Crystal record: Zr2VW3 (P4/mmm)

This crystal was modelled from Ta2VMo3 (P4/mmm) by replacing Mo by W, then replacing Ta by Zr.

How was it computed?
r2SCAN: meta-GGA DFT (our DFT code), gave the structure
HSE06: hybrid DFT (our DFT code), relaxed for itself
PBEsol: plane-wave DFT (our DFT code), relaxed for itself
MACE-MPA-0: machine-learned potential, relaxed for itself

Computing times, on virtual CPUs of a shared AMD EPYC server
Method | k-points | One run
r2SCAN (our DFT code) | 12×12×4 | 53 s on 1 CPU
PBEsol (our DFT code) | 12×12×4 | 42 s on 1 CPU
mBEEF (VASP) | 12×12×4 | not given
r2SCAN+SOC (our DFT code) | 12×12×4 | 42 s on 2 CPUs
HSE06 (our DFT code) | 10×10×3 | 32 s on 4 CPUs
MACE-MPA-0 | n/a | under 1 s on 1 CPU
PBEsol+DMFT (w2dynamics) | 12×12×4 | not given
One run is the wall time to compute the 6-atom cell from scratch, at fixed geometry with those k-points, plus any analysis of its bands, orbitals and charges, which differs between methods. DMFT's k-points and times are for primitive cells, which can have fewer atoms, and one run covers its bands and all the iterations of its loop.

HSE06 tends to make a metal's bands too wide and its moments too large, so a GGA is often nearer to measurement. The density of states is a broadened average over interpolated bands, and can be 20% or more from the value at the Fermi level itself.

What does the calculation predict?
Formation energy (eV/atom): r2SCAN gives 0.226, HSE06 gives 0.271, PBEsol gives 0.179, MACE-MPA-0 gives 0.164
Volume per atom (Å³): r2SCAN gives 17.31, HSE06 gives 17.24, PBEsol gives 16.86, MACE-MPA-0 gives 17.57
Bulk modulus (GPa): PBEsol gives 191, MACE-MPA-0 gives 179
Density of states at E_F (states/eV per atom): r2SCAN gives 1.29, HSE06 gives 1.09, PBEsol gives 1.31
Shear modulus (GPa): PBEsol gives 39, MACE-MPA-0 gives 43
Debye temperature from elasticity (K): PBEsol gives 228, MACE-MPA-0 gives 241

It has no band gap in r2SCAN, and the states at the Fermi level are mainly W d and Zr d. It has none in HSE06 either. Dynamical mean-field theory (PBEsol+DMFT in w2dynamics; U = 4.9 eV and J = 0.64 eV on V d) describes the paramagnet at 600 K. Such results depend on U and J. The paramagnet is a Fermi liquid. It has a mass enhancement of 1.0 and no large unscreened d moment.

What is known of its stability?
At 0 K, PBEsol finds no imaginary vibration at the zone centre. In r2SCAN it is unstable against its elements.

Where are the atoms?
The crystal is tetragonal (P4/mmm). Its primitive cell in extended XYZ format, in Å:
6
Lattice="3.2159 0 0 0 3.2159 0 0 0 10.0418" pbc="T T T"
V 0 0 0
W 1.608 1.608 5.021
W 1.608 1.608 1.438
W 1.608 1.608 8.604
Zr 0 0 3.281
Zr 0 0 6.761